Relaxed structures: HfPdGa2

Films of HfPdGa2 with (100) faces were cut to different thicknesses. Each has the bulk's composition, and bare surfaces. Indices refer to the conventional cell of the ordered crystal (Pnma). The in-plane lattice was held at the bulk's, and all atoms relaxed.

HfPdGa2 (Pnma), relaxed in PBEsol:
{"group": "Pnma", "cell": {"a": 6.515, "b": 4.049, "c": 9.772}, "sites": [["Ga", "4c", 0.0534, 0.25, 0.1631], ["Ga", "4c", 0.2151, 0.75, 0.0307], ["Hf", "4c", 0.246, 0.25, 0.82], ["Pd", "4c", 0.0674, 0.75, 0.594]]}

The (100) surface of HfPdGa2 (Pnma), 6.5 Å film, relaxed in r2SCAN:
16
Lattice="4.0668 0 0 0 9.829 0 0 0 18.8192" pbc="T T F"
Ga 1.017 1.259 6.624
Pd 3.05 6.468 6.928
Ga 3.05 9.611 7.017
Ga 1.017 5.015 7.065
Hf 3.05 3.023 7.59
Hf 1.017 7.909 8.204
Pd 1.017 0.905 9.113
Ga 1.017 3.686 9.423
Ga 3.05 6.143 9.396
Pd 3.05 8.924 9.706
Hf 3.05 1.92 10.616
Hf 1.017 6.806 11.229
Ga 1.017 0.218 11.803
Ga 3.05 4.813 11.754
Pd 1.017 3.361 11.891
Ga 3.05 8.57 12.195

The (100) surface of HfPdGa2 (Pnma), 6.5 Å film, relaxed in PBEsol:
16
Lattice="4.0492 0 0 0 9.7715 0 0 0 18.8192" pbc="T T F"
Ga 1.012 1.302 6.601
Ga 1.012 5.025 6.994
Pd 3.037 6.506 6.955
Ga 3.037 9.546 7.083
Hf 3.037 3.077 7.601
Hf 1.012 7.848 8.277
Pd 1.012 0.888 9.067
Ga 1.012 3.791 9.433
Ga 3.037 5.98 9.386
Pd 3.037 8.884 9.753
Hf 3.037 1.923 10.542
Hf 1.012 6.695 11.218
Ga 1.012 0.225 11.737
Ga 3.037 4.747 11.825
Pd 1.012 3.266 11.865
Ga 3.037 8.469 12.218

The (100) surface of HfPdGa2 (Pnma), 9.8 Å film, relaxed in r2SCAN:
24
Lattice="4.0668 0 0 0 9.829 0 0 0 22.0771" pbc="T T F"
Ga 1.017 1.532 6.601
Pd 3.05 6.353 6.718
Ga 3.05 0.064 7.148
Ga 1.017 5.186 7.609
Hf 3.05 3.07 7.8
Hf 1.017 8.079 7.969
Pd 1.017 0.929 9.074
Ga 3.05 6.468 9.153
Ga 1.017 3.384 9.669
Pd 3.05 8.881 9.863
Ga 3.05 4.549 10.747
Hf 3.05 1.708 10.993
Hf 1.017 6.623 11.084
Ga 1.017 9.463 11.33
Pd 1.017 3.967 12.214
Ga 3.05 8.299 12.408
Ga 1.017 1.553 12.924
Pd 3.05 5.844 13.003
Hf 3.05 3.165 14.109
Hf 1.017 7.985 14.277
Ga 3.05 0.272 14.469
Ga 1.017 4.978 14.929
Pd 1.017 1.439 15.359
Ga 3.05 6.446 15.477

The (100) surface of HfPdGa2 (Pnma), 9.8 Å film, relaxed in PBEsol:
24
Lattice="4.0492 0 0 0 9.7715 0 0 0 22.0771" pbc="T T F"
Ga 1.012 1.61 6.571
Pd 3.037 6.337 6.755
Ga 3.037 0.107 7.216
Ga 1.012 5.134 7.642
Hf 3.037 3.052 7.843
Hf 1.012 7.996 7.984
Pd 1.012 0.903 9.029
Ga 3.037 6.401 9.182
Ga 1.012 3.34 9.698
Pd 3.037 8.823 9.839
Ga 3.037 4.516 10.791
Hf 3.037 1.693 10.993
Hf 1.012 6.578 11.084
Ga 1.012 9.401 11.286
Pd 1.012 3.937 12.238
Ga 3.037 8.225 12.379
Ga 1.012 1.515 12.895
Pd 3.037 5.789 13.048
Hf 3.037 3.11 14.094
Hf 1.012 7.937 14.234
Ga 3.037 0.249 14.435
Ga 1.012 4.993 14.861
Pd 1.012 1.452 15.323
Ga 3.037 6.496 15.506

The (100) surface of HfPdGa2 (Pnma), 13.0 Å film, relaxed in r2SCAN:
32
Lattice="4.0668 0 0 0 9.829 0 0 0 25.3351" pbc="T T F"
Ga 1.017 1.464 6.575
Pd 3.05 6.294 6.727
Ga 3.05 0.033 7.156
Ga 1.017 5.076 7.482
Hf 3.05 3.006 7.802
Hf 1.017 8.048 7.915
Pd 1.017 0.951 9.085
Ga 3.05 6.472 9.144
Ga 1.017 3.414 9.666
Pd 3.05 8.918 9.826
Ga 3.05 4.591 10.812
Hf 3.05 1.754 11.008
Hf 1.017 6.658 11.039
Ga 1.017 9.493 11.323
Pd 1.017 3.975 12.204
Ga 3.05 8.228 12.332
Ga 1.017 1.601 13.003
Pd 3.05 5.854 13.132
Ga 3.05 0.336 14.012
Hf 3.05 3.171 14.296
Hf 1.017 8.075 14.327
Ga 1.017 5.238 14.523
Pd 1.017 0.911 15.509
Ga 3.05 6.415 15.669
Ga 1.017 3.357 16.191
Pd 3.05 8.877 16.25
Hf 3.05 1.78 17.42
Hf 1.017 6.823 17.533
Ga 3.05 4.753 17.853
Ga 1.017 9.796 18.179
Pd 1.017 3.535 18.608
Ga 3.05 8.365 18.76

The (100) surface of HfPdGa2 (Pnma), 13.0 Å film, relaxed in PBEsol:
32
Lattice="4.0492 0 0 0 9.7715 0 0 0 25.3351" pbc="T T F"
Ga 1.012 1.55 6.578
Pd 3.037 6.336 6.757
Ga 3.037 0.079 7.226
Ga 1.012 5.079 7.511
Hf 3.037 3.036 7.837
Hf 1.012 8.013 7.95
Pd 1.012 0.945 9.072
Ga 3.037 6.431 9.168
Ga 1.012 3.392 9.689
Pd 3.037 8.871 9.841
Ga 3.037 4.563 10.823
Hf 3.037 1.748 11.01
Hf 1.012 6.623 11.053
Ga 1.012 9.449 11.321
Pd 1.012 3.957 12.213
Ga 3.037 8.178 12.335
Ga 1.012 1.594 13
Pd 3.037 5.814 13.122
Ga 3.037 0.323 14.014
Hf 3.037 3.148 14.282
Hf 1.012 8.023 14.325
Ga 1.012 5.209 14.512
Pd 1.012 0.9 15.494
Ga 3.037 6.38 15.646
Ga 1.012 3.341 16.167
Pd 3.037 8.827 16.263
Hf 3.037 1.758 17.385
Hf 1.012 6.735 17.498
Ga 3.037 4.693 17.824
Ga 1.012 9.692 18.109
Pd 1.012 3.435 18.578
Ga 3.037 8.221 18.757

The (100) surface of HfPdGa2 (Pnma), 16.3 Å film, relaxed in r2SCAN:
40
Lattice="4.0668 0 0 0 9.829 0 0 0 28.593" pbc="T T F"
Ga 1.017 1.539 6.577
Pd 3.05 6.312 6.697
Ga 3.05 0.077 7.15
Ga 1.017 5.183 7.627
Hf 3.05 3.06 7.789
Hf 1.017 8.081 7.91
Pd 1.017 0.939 9.061
Ga 3.05 6.482 9.127
Ga 1.017 3.392 9.664
Pd 3.05 8.915 9.825
Ga 3.05 4.592 10.799
Hf 3.05 1.763 10.988
Hf 1.017 6.659 11.013
Ga 1.017 9.501 11.321
Pd 1.017 3.963 12.192
Ga 3.05 8.225 12.323
Ga 1.017 1.59 13.001
Pd 3.05 5.829 13.103
Ga 3.05 0.289 14.087
Hf 3.05 3.128 14.321
Hf 1.017 8.042 14.272
Ga 1.017 5.204 14.506
Pd 1.017 0.915 15.49
Ga 3.05 6.505 15.592
Ga 1.017 3.311 16.27
Pd 3.05 8.877 16.401
Ga 3.05 4.586 17.272
Hf 3.05 1.745 17.58
Hf 1.017 6.677 17.605
Ga 1.017 9.507 17.794
Pd 1.017 4.001 18.768
Ga 3.05 8.306 18.929
Ga 1.017 1.568 19.466
Pd 3.05 5.854 19.532
Hf 3.05 3.167 20.683
Hf 1.017 7.974 20.804
Ga 3.05 0.269 20.966
Ga 1.017 4.992 21.443
Pd 1.017 1.397 21.896
Ga 3.05 6.453 22.016

The (100) surface of HfPdGa2 (Pnma), 16.3 Å film, relaxed in PBEsol:
40
Lattice="4.0492 0 0 0 9.7715 0 0 0 28.593" pbc="T T F"
Ga 1.012 1.58 6.597
Pd 3.037 6.337 6.743
Ga 3.037 0.093 7.224
Ga 1.012 5.131 7.604
Hf 3.037 3.066 7.838
Hf 1.012 8.024 7.945
Pd 1.012 0.93 9.072
Ga 3.037 6.429 9.159
Ga 1.012 3.369 9.7
Pd 3.037 8.862 9.844
Ga 3.037 4.548 10.818
Hf 3.037 1.738 11.008
Hf 1.012 6.61 11.038
Ga 1.012 9.44 11.33
Pd 1.012 3.937 12.218
Ga 3.037 8.162 12.328
Ga 1.012 1.577 13.01
Pd 3.037 5.779 13.109
Ga 3.037 0.281 14.07
Hf 3.037 3.104 14.323
Hf 1.012 7.989 14.27
Ga 1.012 5.167 14.523
Pd 1.012 0.893 15.484
Ga 3.037 6.463 15.583
Ga 1.012 3.276 16.265
Pd 3.037 8.823 16.375
Ga 3.037 4.554 17.263
Hf 3.037 1.725 17.555
Hf 1.012 6.624 17.585
Ga 1.012 9.434 17.775
Pd 1.012 3.976 18.749
Ga 3.037 8.255 18.893
Ga 1.012 1.544 19.434
Pd 3.037 5.816 19.521
Hf 3.037 3.138 20.648
Hf 1.012 7.952 20.755
Ga 3.037 0.245 20.989
Ga 1.012 4.978 21.369
Pd 1.012 1.451 21.85
Ga 3.037 6.466 21.996
